Relaxed structures: VO2

One point defect at a time was put into VO2: O vacancy; V vacancy; Li interstitial. The perfect cell has 24 atoms. Its lattice was held, and the atoms relaxed.

A neutral Li interstitial in VO2 (P42/mnm), 24-atom cell, spin-polarized, relaxed in PBEsol:
{"group": "C2/m", "cell": {"a": 9.072, "b": 11.209, "c": 6.415, "beta": 135.0}, "sites": [["Li", "2d", 0, 0.5, 0.5], ["O", "4i", 0.05, 0.5, 0.2771], ["O", "4i", 0.053, 0, 0.2976], ["O", "8j", 0.0456, 0.2493, 0.2829], ["O", "8j", 0.2337, 0.3786, 0.7839], ["O", "8j", 0.2368, 0.1264, 0.7827], ["V", "4e", 0.25, 0.25, 0], ["V", "4i", 0.2299, 0, 0.9636], ["V", "8j", 0.2466, 0.3708, 0.496]]}
